Computed properties of Hf6O (P-31c)

The starting structure is that of Ti6O (P-31c), with Ti replaced by Hf.

How was it computed?
We optimised the atoms and lattice with plane-wave r2SCAN in our DFT code, keeping the symmetry. We then ran LDA (VASP) on the result. For comparison we relaxed it with PBEsol (our DFT code) and the machine-learned potential SevenNet-0.

Computing times, on virtual CPUs of a shared Intel Xeon (Granite Rapids) server
Method | k-points | One run
r2SCAN (our DFT code) | 6×6×3 | 60 s on 4 CPUs
r2SCAN (VASP) | 6×6×3 | not given
PBEsol (our DFT code) | 6×6×3 | 65 s on 2 CPUs
LDA (VASP) | 6×6×3 | not given
SevenNet-0 | n/a | under 1 s on 1 CPU
One run is the wall time to compute the 14-atom cell from scratch, at fixed geometry with those k-points, plus any analysis of its bands, orbitals and charges, which differs between methods.

The density of states is a broadened average over interpolated bands, and can be 20% or more from the value at the Fermi level itself.

Where are the atoms?
The crystal is trigonal (P-31c). Its primitive cell in POSCAR format:
Hf6O
1.0
5.5507 0 0
-2.7754 4.8071 0
0 0 10.1893
O Hf
2 12
Direct
0.6667 0.3333 0.25
0.3333 0.6667 0.75
0.6674 0.6649 0.3796
0.3326 0.9975 0.8796
0.6649 0.9975 0.6204
0.6649 0.6674 0.8796
0.3351 0.3326 0.1204
0.9975 0.3326 0.3796
0.3351 0.0025 0.3796
0.6674 0.0025 0.1204
0.0025 0.3351 0.8796
0.3326 0.3351 0.6204
0.0025 0.6674 0.6204
0.9975 0.6649 0.1204

What is known of its stability?
At 0 K, SevenNet-0 finds no imaginary vibration in a supercell of 56 atoms.

What does the calculation predict?
Method | Formation energy (eV/atom) | Bulk modulus (GPa) | Density of states within 0.4 eV of E_F (states/eV per atom)
r2SCAN | −0.865 | n/a | 0.51
PBEsol | −0.835 | n/a | 0.60
SevenNet-0 | −0.727 | 87 | n/a
LDA | n/a | n/a | 0.63